Relaxed structures: GaAl4P2As3

In GaAl4P2As3, every Al atom was replaced by In or Sb. Each began in the structure of GaAl4P2As3, and the atoms and the lattice relaxed within its symmetry.

GaAl4P2As3 (R3m), relaxed in r2SCAN (VASP):
{"group": "R3m", "cell": {"a": 3.953, "c": 48.437}, "sites": [["Al", "3a", 0, 0, 0.1993], ["Al", "3a", 0, 0, 0.3999], ["Al", "3a", 0, 0, 0.6007], ["Al", "3a", 0, 0, 0.7978], ["As", "3a", 0, 0, 0.25], ["As", "3a", 0, 0, 0.6514], ["As", "3a", 0, 0, 0.8485], ["Ga", "3a", 0, 0, 0.0023], ["P", "3a", 0, 0, 0.0512], ["P", "3a", 0, 0, 0.449]]}

GaIn4P2As3 (R3m), relaxed in r2SCAN (VASP):
{"group": "R3m", "cell": {"a": 4.199, "c": 51.522}, "sites": [["As", "3a", 0, 0, 0.2512], ["As", "3a", 0, 0, 0.6544], ["As", "3a", 0, 0, 0.8483], ["Ga", "3a", 0, 0, 0.0024], ["In", "3a", 0, 0, 0.2001], ["In", "3a", 0, 0, 0.3978], ["In", "3a", 0, 0, 0.603], ["In", "3a", 0, 0, 0.7971], ["P", "3a", 0, 0, 0.0482], ["P", "3a", 0, 0, 0.4475]]}

GaIn4P2As3 (R3m), relaxed in PBEsol (VASP):
{"group": "R3m", "cell": {"a": 4.186, "c": 51.363}, "sites": [["As", "3a", 0, 0, 0.2512], ["As", "3a", 0, 0, 0.6545], ["As", "3a", 0, 0, 0.8482], ["Ga", "3a", 0, 0, 0.0024], ["In", "3a", 0, 0, 0.2001], ["In", "3a", 0, 0, 0.3979], ["In", "3a", 0, 0, 0.6031], ["In", "3a", 0, 0, 0.797], ["P", "3a", 0, 0, 0.0483], ["P", "3a", 0, 0, 0.4474]]}

GaSb4P2As3 (R3m), unstable to distortion according to a learned potential, relaxed in PBEsol (VASP):
{"group": "R3m", "cell": {"a": 3.804, "c": 73.231}, "sites": [["As", "3a", 0, 0, 0.2556], ["As", "3a", 0, 0, 0.6596], ["As", "3a", 0, 0, 0.8487], ["Ga", "3a", 0, 0, 0.0058], ["P", "3a", 0, 0, 0.039], ["P", "3a", 0, 0, 0.4424], ["Sb", "3a", 0, 0, 0.2028], ["Sb", "3a", 0, 0, 0.3913], ["Sb", "3a", 0, 0, 0.6098], ["Sb", "3a", 0, 0, 0.7949]]}
